SrNiAl2 (Cmcm)

The starting structure is a calculated one from the Alexandria database (agm002195330).

Method
Our DFT code relaxed the cell in r2SCAN, with our DFT code's soft PAW datasets, plane waves to 500 eV, Gaussian smearing of 0.1 eV. That geometry also served for the hybrid HSE06 (our DFT code). A copy was also relaxed with PBEsol (our DFT code) and the machine-learned potential PET-OMat-S.

Computing times, on virtual CPUs of a shared AMD EPYC server
Method | k-points | One run
r2SCAN (our DFT code) | 10×10×5 | 88 s on 1 CPU
r2SCAN (VASP) | 10×10×5 | not given
PBEsol (our DFT code) | 10×10×5 | 55 s on 1 CPU
HLE17 (VASP) | 10×10×5 | not given
r2SCAN+rVV10 (our DFT code) | 10×10×5 | 49 s on 1 CPU
HISS (our DFT code) | 10×10×5 | 55 s on 8 CPUs
HSE06 (our DFT code) | 10×10×5 | 54 s on 8 CPUs
PET-OMat-S | n/a | under 1 s on 1 CPU
One run is the wall time to compute the 8-atom cell from scratch, at fixed geometry with those k-points, plus any analysis of its bands, orbitals and charges, which differs between methods.

The properties listed below are for a state with no moment on Ni. HSE06 tends to make a metal's bands too wide and its moments too large, so a GGA is often nearer to measurement. The density of states is a broadened average over interpolated bands, and can be 20% or more from the value at the Fermi level itself.

Structure
data_SrNiAl2
_symmetry_space_group_name_H-M 'Cmcm'
_symmetry_Int_Tables_number 63
_cell_length_a 4.106
_cell_length_b 11.358
_cell_length_c 7.154
_cell_angle_alpha 90
_cell_angle_beta 90
_cell_angle_gamma 90
loop_
_atom_site_label
_atom_site_fract_x
_atom_site_fract_y
_atom_site_fract_z
Al1 0 0.6866 0.0632
Ni1 0 0.2233 0.25
Sr1 0 0.0426 0.75

Properties
Property | r2SCAN | HSE06 | PBEsol | PET-OMat-S
Formation energy (eV/atom) | −0.452 | n/a | −0.425 | −0.422
Volume per atom (Å³) | 20.85 | n/a | 20.23 | 20.78
Bulk modulus (GPa) | n/a | n/a | 59 | 57
Density of states at E_F (states/eV per atom) | 0.46 | 0.37 | 0.50 | n/a
Shear modulus (GPa) | n/a | n/a | 40 | 37
Debye temperature from elasticity (K) | n/a | n/a | 377 | 365
Highest phonon at Γ (cm⁻¹) | n/a | n/a | 344 | 331

It has no band gap in r2SCAN. It has none in HISS or HSE06 either.

Stability
At 0 K, PBEsol finds no imaginary vibration at the zone centre.